InGa5B2P8 (R3m)

This crystal was modelled from InGa5B2As8 (R3m; itself made from GaAs by substitution) by replacing As by P.

How was it computed?
Structure relaxed by r2SCAN in the program VASP. Relaxed separately: PBEsol (VASP) and the machine-learned potential PET-OMat-S.

Computing times, on virtual CPUs of a shared Intel Xeon server
Method | k-points | One run
r2SCAN (VASP) | 8×8×8 | 4.6 min on 16 CPUs
PBEsol (VASP) | 8×8×8 | 3.7 min on 8 CPUs
PET-OMat-S | n/a | under 1 s on 1 CPU
One run is the wall time to compute the 16-atom cell from scratch, at fixed geometry with those k-points, plus any analysis of its bands, orbitals and charges, which differs between methods.

The formation energy's elemental references include orthorhombic P.

Where are the atoms?
The crystal is trigonal (R3m). Its primitive cell in extended XYZ format, in Å:
16
Lattice="1.8704 3.2396 0 -1.8704 3.2396 0 0 -2.1598 24.7221" pbc="T T T"
B 0 2.16 3.264
B 0 0 18.584
Ga 0 4.32 6.068
Ga 0 0 9.249
Ga 0 2.16 12.437
Ga 0 4.32 15.621
Ga 0 2.16 21.387
P 0 0 2.654
P 0 2.16 5.22
P 0 4.32 8.406
P 0 0 11.592
P 0 2.16 14.779
P 0 4.32 17.973
P 0 0 20.54
P 0 2.16 23.707
In 0 0 0.116

In has 4 P at 2.44 to 2.54 Å; Ga has 4 P at 2.32 to 2.35 Å; B has 4 P at 1.96 to 2.24 Å.

What does the calculation predict?
Property | Method and value
Band gap (eV) | r2SCAN gives 0.25, PBEsol gives 0.02
Formation energy (eV/atom) | r2SCAN gives −0.268, PBEsol gives −0.171, PET-OMat-S gives −0.176
Volume per atom (Å³) | r2SCAN gives 18.73, PBEsol gives 18.51, PET-OMat-S gives 19.10
Bulk modulus (GPa) | PET-OMat-S gives 82

The r2SCAN gap is so narrow that the bands may be crossed or inverted.

What is known of its stability?
At 0 K, PET-OMat-S finds no imaginary vibration in a supercell of 64 atoms.